Relaxed structures: Mg14AgSb

One point defect at a time was put into Mg14AgSb: Sb-on-Mg antisite (next to 2 Ag and 10 Mg); Mg interstitial. The perfect cell has 32 atoms. Its lattice was held, and the atoms relaxed.

A neutral Sb-on-Mg antisite (next to 2 Ag and 10 Mg) in Mg14AgSb (P-6m2), 32-atom cell, relaxed in r2SCAN (VASP):
{"group": "Amm2", "cell": {"a": 20.446, "b": 6.271, "c": 10.863}, "sites": [["Ag", "2a", 0, 0, 0.9995], ["Ag", "2b", 0.5, 0, 0.003], ["Mg", "2b", 0.5, 0, 0.5054], ["Mg", "4c", 0.1251, 0, 0.163], ["Mg", "4c", 0.1265, 0, 0.6655], ["Mg", "4c", 0.2496, 0, 0.5018], ["Mg", "4c", 0.3753, 0, 0.6697], ["Mg", "4c", 0.38, 0, 0.1698], ["Mg", "4d", 0, 0.2499, 0.2384], ["Mg", "4e", 0.5, 0.2472, 0.753], ["Mg", "8f", 0.1214, 0.2483, 0.9144], ["Mg", "8f", 0.2517, 0.2488, 0.7519], ["Mg", "8f", 0.3793, 0.25, 0.42], ["Sb", "2a", 0, 0, 0.488], ["Sb", "4c", 0.256, 0, 0.0015]]}

A neutral Sb-on-Mg antisite (next to 2 Ag and 10 Mg) in Mg14AgSb (P-6m2), 32-atom cell, relaxed in PBEsol (VASP):
{"group": "Amm2", "cell": {"a": 20.429, "b": 6.271, "c": 10.862}, "sites": [["Ag", "2a", 0, 0, 0.9994], ["Ag", "2b", 0.5, 0, 0.9983], ["Mg", "2b", 0.5, 0, 0.4958], ["Mg", "4c", 0.1239, 0, 0.8357], ["Mg", "4c", 0.1265, 0, 0.3337], ["Mg", "4c", 0.2493, 0, 0.4991], ["Mg", "4c", 0.3745, 0, 0.3317], ["Mg", "4c", 0.3801, 0, 0.8321], ["Mg", "4d", 0, 0.2499, 0.2584], ["Mg", "4e", 0.5, 0.2465, 0.2488], ["Mg", "8f", 0.1211, 0.2476, 0.084], ["Mg", "8f", 0.2513, 0.2494, 0.2487], ["Mg", "8f", 0.3793, 0.2496, 0.0812], ["Sb", "2a", 0, 0, 0.5067], ["Sb", "4c", 0.2559, 0, 0.9991]]}

A neutral Mg interstitial in Mg14AgSb (P-6m2), 32-atom cell, relaxed in r2SCAN (VASP):
33
Lattice="0 5.4313 3.1357 0 -5.4313 3.1357 20.4464 0 0" pbc="T T T"
Mg 0.834 -0.384 0.257
Mg 18.294 -0.943 1.55
Mg 20.442 2.428 1.538
Mg 0.49 -2.849 1.646
Mg 7.967 -1.017 1.587
Mg 12.713 -0.949 1.579
Mg 5.441 2.548 1.614
Mg 10.334 2.631 1.597
Mg 15.064 2.767 1.606
Mg 3.1 -1.144 1.695
Mg 15.351 0.01 3.016
Mg 12.677 -3.657 3.133
Mg 10.326 -0.047 3.123
Mg 2.849 1.622 3.121
Mg 2.994 -3.835 3.175
Mg 7.986 -3.735 3.16
Mg 5.47 -0.137 3.193
Mg 7.903 1.7 3.153
Mg 12.777 1.755 3.156
Sb 5.554 5.276 3.162
Ag 10.318 5.354 3.157
Mg 0.324 -0.214 3.313
Mg 17.926 1.707 3.299
Mg 17.359 -3.605 3.388
Mg 15.295 2.771 4.631
Mg 2.96 -1.153 4.711
Mg 7.98 -1.012 4.728
Mg 12.645 -0.916 4.702
Mg 5.482 2.531 4.729
Mg 10.336 2.63 4.686
Mg 17.623 -1.096 4.756
Ag 19.308 0.694 5.48
Sb 15.04 -0.001 6.212

A neutral Mg interstitial in Mg14AgSb (P-6m2), 32-atom cell, relaxed in PBEsol (VASP):
33
Lattice="0 5.431 3.1356 0 -5.431 3.1356 20.4291 0 0" pbc="T T T"
Mg 0.836 -0.394 0.26
Mg 18.261 -0.917 1.535
Mg 20.412 2.413 1.533
Mg 7.969 -1.018 1.587
Mg 12.699 -0.949 1.579
Mg 5.438 2.543 1.617
Mg 10.326 2.627 1.602
Mg 3.103 -1.15 1.698
Mg 15.34 0.017 3.013
Mg 12.659 -3.662 3.132
Mg 10.318 -0.045 3.123
Mg 2.851 1.615 3.123
Mg 2.994 -3.838 3.177
Mg 7.987 -3.74 3.162
Mg 5.471 -0.143 3.195
Mg 7.894 1.698 3.154
Mg 12.773 1.752 3.158
Sb 5.553 5.269 3.166
Ag 10.312 5.35 3.16
Mg 0.315 -0.221 3.317
Mg 17.907 1.718 3.307
Mg 17.348 -3.578 3.381
Mg 15.281 2.778 4.625
Mg 15.045 -2.66 4.733
Mg 2.965 -1.155 4.713
Mg 7.982 -1.013 4.732
Mg 12.628 -0.915 4.706
Mg 5.48 2.526 4.734
Mg 10.329 2.627 4.683
Mg 17.595 -1.088 4.754
Mg 0.486 2.583 4.777
Ag 19.293 0.693 5.477
Sb 15.033 0.007 6.208
